Relaxed structures: Y2Sc3AlN6

One point defect at a time was put into Y2Sc3AlN6: N vacancy (site 1 of 2); Sc vacancy (site 2 of 2); N interstitial. The perfect cell has 36 atoms. Its lattice was held, and the atoms relaxed.

A neutral N vacancy (site 1 of 2) in Y2Sc3AlN6 (C2/m), 36-atom cell, relaxed in PBE:
35
Lattice="0.9047 -4.8529 5.2844 0.9047 4.8529 5.2844 -7.6046 0 5.3492" pbc="T T T"
N -0.005 -3.312 4.063
N -2.858 -1.519 4.1
N -5.706 0 4.089
N -2.858 1.519 4.1
N -0.005 3.312 4.063
Sc 0.908 -1.676 5.326
Al -7.471 0 5.293
Sc 0.908 1.676 5.326
Al -2.12 0 5.363
N -0.97 -1.561 6.539
N -0.97 1.561 6.539
N -6.678 -1.514 6.563
N -3.828 0 6.573
N -6.678 1.514 6.563
Y -0.092 -3.23 7.941
Sc -5.628 0 7.891
Sc -0.051 0 7.933
Y -0.092 3.23 7.941
Y -5.735 -3.211 7.99
Y -2.874 -1.629 7.978
Y -2.874 1.629 7.978
Y -5.735 3.211 7.99
N -1.817 0 9.264
N -4.799 -1.507 9.38
N -4.799 1.507 9.38
Sc -3.846 -3.226 10.599
Sc -1.024 -1.564 10.591
Sc -1.024 1.564 10.591
Sc -3.846 3.226 10.599
Al -4.04 0 10.661
N -2.958 -1.532 11.835
N -5.787 0 11.835
N -2.958 1.532 11.835
N -0.204 0 11.919
Sc -2.027 0 13.209

A neutral Sc vacancy (site 2 of 2) in Y2Sc3AlN6 (C2/m), 36-atom cell, spin-polarized, relaxed in PBE:
35
Lattice="0.9047 -4.8529 5.2844 0.9047 4.8529 5.2844 -7.6046 0 5.3492" pbc="T T T"
Y -0.966 -1.6 2.653
Y -0.966 1.618 2.653
Sc -3.832 0.002 2.76
N 0.117 0.01 3.946
N -2.881 -1.538 4.109
N -2.716 1.462 4.1
Al -7.393 -0.027 5.245
Sc -4.768 -1.59 5.328
Al -2.143 -0.027 5.41
N -1.027 -1.516 6.542
N -0.998 1.558 6.552
N -3.763 -0.135 6.651
Sc -5.704 0.002 7.895
Sc -0.061 0.009 7.937
Y -2.923 1.611 7.884
Y -5.709 -3.242 8.055
Y -2.927 -1.688 8.122
N 0.904 -1.516 9.332
N -1.899 0.018 9.33
N 0.875 1.558 9.323
N -4.868 4.718 9.289
N -4.861 -1.374 9.358
N -4.775 1.544 9.355
Sc -6.698 -1.559 10.591
Sc -1.028 -1.559 10.633
Al -3.863 0.019 10.612
Sc -6.679 1.61 10.612
Sc -1.048 1.61 10.612
N -5.916 -3.391 11.84
N -5.75 3.315 11.83
N -2.866 -1.374 11.866
N -5.828 0.018 11.894
N -0.239 0.01 11.929
N -2.952 1.544 11.869
Y -4.8 -1.688 13.103

A neutral N interstitial in Y2Sc3AlN6 (C2/m), 36-atom cell, spin-polarized, relaxed in PBE:
37
Lattice="0.9047 -4.8529 5.2844 0.9047 4.8529 5.2844 -7.6046 0 5.3492" pbc="T T T"
Y -1.027 1.6 2.692
N -5.601 -0.044 4.041
N -0.076 -0.044 4.113
N -0.042 3.293 4.092
Sc 0.899 -1.702 5.346
Sc -4.819 1.569 5.321
Sc 0.899 1.615 5.346
Al -1.548 -0.044 5.409
Al 0.719 4.809 5.394
N -3.348 -0.043 5.998
N -0.957 -1.57 6.551
N -6.772 1.492 6.618
N -0.957 1.482 6.551
N -4.31 -0.044 6.893
Y -2.935 -1.647 7.968
Sc -0.052 -0.044 8.015
Y -2.935 1.56 7.968
Y -5.755 3.182 8.023
Y -0.122 3.165 7.976
Sc -2.91 4.809 8.012
Sc -5.89 -0.044 8.115
N -2.009 -3.233 9.257
N -1.872 -0.044 9.27
N -2.009 3.145 9.258
N 0.863 1.473 9.377
N -4.851 -1.581 9.456
N -4.851 1.493 9.456
Sc -1.101 -1.628 10.591
Sc -1.101 1.54 10.591
Sc -3.914 3.196 10.606
Al -4.042 -0.044 10.717
N -2.97 -1.591 11.838
N -0.147 -0.044 11.847
N -2.97 1.504 11.838
N -5.762 -0.044 11.914
N -5.867 3.273 11.903
Y -4.85 1.584 13.307
